Relaxed structures: BaSn2Te3

In BaSn2Te3, every Sn atom was replaced by Ge or Pb. Each began in the structure of BaSn2Te3, and the atoms and the lattice relaxed within its symmetry.

BaSn2Te3 (P-3m1), relaxed in rVV10+SOC (our DFT code):
{"group": "P-3m1", "cell": {"a": 4.711, "c": 11.633}, "sites": [["Ba", "1a", 0, 0, 0], ["Sn", "2d", "1/3", "2/3", 0.3436], ["Te", "1b", 0, 0, 0.5], ["Te", "2d", "1/3", "2/3", 0.8142]]}

BaSn2Te3 (P-3m1), relaxed in revTPSS (VASP):
{"group": "P-3m1", "cell": {"a": 4.634, "c": 11.487}, "sites": [["Ba", "1a", 0, 0, 0], ["Sn", "2d", "1/3", "2/3", 0.3459], ["Te", "1b", 0, 0, 0.5], ["Te", "2d", "1/3", "2/3", 0.8102]]}

BaSn2Te3 (P-3m1), relaxed in MS-B86bl (VASP):
{"group": "P-3m1", "cell": {"a": 4.67, "c": 11.519}, "sites": [["Ba", "1a", 0, 0, 0], ["Sn", "2d", "1/3", "2/3", 0.347], ["Te", "1b", 0, 0, 0.5], ["Te", "2d", "1/3", "2/3", 0.8089]]}

BaSn2Te3 (P-3m1), relaxed in AM05 (SIESTA):
{"group": "P-3m1", "cell": {"a": 4.638, "c": 11.462}, "sites": [["Ba", "1a", 0, 0, 0], ["Sn", "2d", "1/3", "2/3", 0.345], ["Te", "1b", 0, 0, 0.5], ["Te", "2d", "1/3", "2/3", 0.8119]]}

BaGe2Te3 (P-3m1), unstable to distortion according to a learned potential, relaxed in rVV10+SOC (our DFT code):
{"group": "P-3m1", "cell": {"a": 4.52, "c": 11.304}, "sites": [["Ba", "1a", 0, 0, 0], ["Ge", "2d", "1/3", "2/3", 0.3494], ["Te", "1b", 0, 0, 0.5], ["Te", "2d", "1/3", "2/3", 0.7996]]}

BaGe2Te3 (P-3m1), unstable to distortion according to a learned potential, relaxed in revTPSS (VASP):
{"group": "P-3m1", "cell": {"a": 4.371, "c": 11.112}, "sites": [["Ba", "1a", 0, 0, 0], ["Ge", "2d", "1/3", "2/3", 0.3528], ["Te", "1b", 0, 0, 0.5], ["Te", "2d", "1/3", "2/3", 0.7939]]}

BaGe2Te3 (P-3m1), unstable to distortion according to a learned potential, relaxed in MS-B86bl (VASP):
{"group": "P-3m1", "cell": {"a": 4.438, "c": 11.227}, "sites": [["Ba", "1a", 0, 0, 0], ["Ge", "2d", "1/3", "2/3", 0.352], ["Te", "1b", 0, 0, 0.5], ["Te", "2d", "1/3", "2/3", 0.7936]]}

BaPb2Te3 (P-3m1), relaxed in rVV10+SOC (our DFT code):
{"group": "P-3m1", "cell": {"a": 4.778, "c": 11.698}, "sites": [["Ba", "1a", 0, 0, 0], ["Pb", "2d", "1/3", "2/3", 0.341], ["Te", "1b", 0, 0, 0.5], ["Te", "2d", "1/3", "2/3", 0.8191]]}

BaPb2Te3 (P-3m1), relaxed in revTPSS (VASP):
{"group": "P-3m1", "cell": {"a": 4.727, "c": 11.593}, "sites": [["Ba", "1a", 0, 0, 0], ["Pb", "2d", "1/3", "2/3", 0.3422], ["Te", "1b", 0, 0, 0.5], ["Te", "2d", "1/3", "2/3", 0.8163]]}

BaPb2Te3 (P-3m1), relaxed in MS-B86bl (VASP):
{"group": "P-3m1", "cell": {"a": 4.753, "c": 11.641}, "sites": [["Ba", "1a", 0, 0, 0], ["Pb", "2d", "1/3", "2/3", 0.343], ["Te", "1b", 0, 0, 0.5], ["Te", "2d", "1/3", "2/3", 0.8149]]}

BaPb2Te3 (P-3m1), relaxed in AM05 (SIESTA):
{"group": "P-3m1", "cell": {"a": 4.718, "c": 11.54}, "sites": [["Ba", "1a", 0, 0, 0], ["Pb", "2d", "1/3", "2/3", 0.3416], ["Te", "1b", 0, 0, 0.5], ["Te", "2d", "1/3", "2/3", 0.8175]]}

BaPb2Te3 (P-3m1), held on the lattice of BaSn2Te3, relaxed in HSE06 (our DFT code):
{"group": "P-3m1", "cell": {"a": 4.652, "c": 11.528}, "sites": [["Ba", "1a", 0, 0, 0], ["Pb", "2d", "1/3", "2/3", 0.3418], ["Te", "1b", 0, 0, 0.5], ["Te", "2d", "1/3", "2/3", 0.8167]]}

BaPb2Te3 (P-3m1), held on the lattice of BaSn2Te3, relaxed in PBEsol (VASP):
{"group": "P-3m1", "cell": {"a": 4.588, "c": 11.427}, "sites": [["Ba", "1a", 0, 0, 0], ["Pb", "2d", "1/3", "2/3", 0.3417], ["Te", "1b", 0, 0, 0.5], ["Te", "2d", "1/3", "2/3", 0.817]]}

BaPb2Te3 (P-3m1), held on the lattice of BaSn2Te3, relaxed in r2SCAN (our DFT code):
{"group": "P-3m1", "cell": {"a": 4.665, "c": 11.555}, "sites": [["Ba", "1a", 0, 0, 0], ["Pb", "2d", "1/3", "2/3", 0.3419], ["Te", "1b", 0, 0, 0.5], ["Te", "2d", "1/3", "2/3", 0.8167]]}

BaPb2Te3 (P-3m1), held on the lattice of BaSn2Te3, relaxed in rVV10+SOC (our DFT code):
{"group": "P-3m1", "cell": {"a": 4.712, "c": 11.631}, "sites": [["Ba", "1a", 0, 0, 0], ["Pb", "2d", "1/3", "2/3", 0.341], ["Te", "1b", 0, 0, 0.5], ["Te", "2d", "1/3", "2/3", 0.819]]}

BaPb2Te3 (P-3m1), held on the lattice of BaSn2Te3, relaxed in revTPSS (VASP):
{"group": "P-3m1", "cell": {"a": 4.634, "c": 11.487}, "sites": [["Ba", "1a", 0, 0, 0], ["Pb", "2d", "1/3", "2/3", 0.3421], ["Te", "1b", 0, 0, 0.5], ["Te", "2d", "1/3", "2/3", 0.8164]]}

BaPb2Te3 (P-3m1), held on the lattice of BaSn2Te3, relaxed in MS-B86bl (VASP):
{"group": "P-3m1", "cell": {"a": 4.671, "c": 11.519}, "sites": [["Ba", "1a", 0, 0, 0], ["Pb", "2d", "1/3", "2/3", 0.3429], ["Te", "1b", 0, 0, 0.5], ["Te", "2d", "1/3", "2/3", 0.815]]}
